Trigonal Al8Sb5As3 from first principles

This crystal was derived from GaAs (Pa-3) by replacing Ga by Al, then replacing 62.5% of the As by Sb in an ordered pattern.

Method
The geometry is from r2SCAN (our DFT code, 500 eV cutoff) under symmetry constraints. Single-point runs followed with the hybrid HSE06 (VASP). Values from PBEsol (our DFT code) follow a separate relaxation.

Computing times, on virtual CPUs of a shared AMD EPYC server
Method | k-points | One run
r2SCAN (our DFT code) | 4×4×4 | 69 s on 1 CPU
r2SCAN (VASP) | 4×4×4 | not given
PBEsol (our DFT code) | 4×4×4 | 45 s on 1 CPU
r2SCAN+D4 (our DFT code) | 4×4×4 | 90 s on 2 CPUs
MS1 (VASP) | 4×4×4 | not given
HSE06 (VASP) | 2×2×2 | not given
HSE03 (VASP) | 2×2×2 | not given
One run is the wall time to compute the 16-atom cell from scratch, at fixed geometry with those k-points, plus any analysis of its bands, orbitals and charges, which differs between methods.

Spin-orbit coupling is left out of the properties listed below, though the crystal holds Sb.

Structure
data_Al8Sb5As3
_symmetry_space_group_name_H-M 'R3'
_symmetry_Int_Tables_number 146
_cell_length_a 10.387
_cell_length_b 10.387
_cell_length_c 12.711
_cell_angle_alpha 90
_cell_angle_beta 90
_cell_angle_gamma 120
loop_
_atom_site_label
_atom_site_fract_x
_atom_site_fract_y
_atom_site_fract_z
Al1 0.3014 0.3871 0.052
Al2 0.0545 0.444 0.275
Al3 0 0 0.8531
Al4 0 0 0.1601
Sb1 0.0253 0.2625 0.1164
As1 0.6465 0.077 0.2149
Sb2 0 0 0.6466
Sb3 0 0 0.3653

Stability
At 0 K, r2SCAN finds no imaginary vibration at the zone centre. Its r2SCAN energy of mixing from AlAs and AlSb in the Pa-3 structure is +31 meV/atom.

Properties
Method | Band gap (eV) | Formation energy (eV/atom) | Volume per atom (Å³) | Bulk modulus (GPa)
r2SCAN | 0.28 | −0.224 | 24.74 | n/a
HSE06 | 0.45 | n/a | n/a | n/a
PBEsol | 0.04 | −0.116 | 24.23 | 57

The r2SCAN gap is so narrow that the bands may be crossed or inverted.